LaAu2ZnSb (P4/nmm)

This crystal was derived from LaAu2GaSn (P4/nmm) by replacing Ga by Zn, then replacing Sn by Sb.

How was it computed?
Structure relaxed by r2SCAN in the program VASP. Relaxed separately: PBEsol (VASP) and the machine-learned potential MACE-MPA-0.

Computing times, on virtual CPUs of a shared Intel Xeon server
Method | k-points | One run
r2SCAN (VASP) | 6×6×3 | 3.9 min on 4 CPUs
PBEsol (VASP) | 6×6×3 | 4.1 min on 1 CPU
mBEEF (VASP) | 6×6×3 | 7.5 min on 2 CPUs
MACE-MPA-0 | n/a | under 1 s on 1 CPU
One run is the wall time to compute the 10-atom cell from scratch, at fixed geometry with those k-points, plus any analysis of its bands, orbitals and charges, which differs between methods.

A machine-learned potential finds that this structure, once disturbed, distorts and gains at least 42 meV per atom. In a related crystal, the density of states at E_F still moved on a denser k-mesh. The density of states is a broadened average over interpolated bands, and can be 20% or more from the value at the Fermi level itself.

Where are the atoms?
The crystal is tetragonal (P4/nmm). Its primitive cell in POSCAR format:
LaAu2ZnSb
1.0
4.5209 0 0
0 4.5209 0
0 0 11.0933
Zn Sb La Au
2 2 2 4
Direct
0 0 0.5
0.5 0.5 0.5
0.5 0 0.8502
0 0.5 0.1498
0.5 0 0.2614
0 0.5 0.7386
0 0 0
0.5 0.5 0
0.5 0 0.6114
0 0.5 0.3886

What does the calculation predict?
Formation energy (eV/atom): r2SCAN gives −0.664, PBEsol gives −0.597, MACE-MPA-0 gives −0.593
Volume per atom (Å³): r2SCAN gives 22.67, PBEsol gives 22.00, MACE-MPA-0 gives 23.17
Density of states at E_F (states/eV per atom): r2SCAN gives 0.33, PBEsol gives 0.36

It has no band gap in r2SCAN.

What is known of its stability?
At 0 K, MACE-MPA-0 finds it unstable, with imaginary vibration at the zone centre (down to 28i cm⁻¹).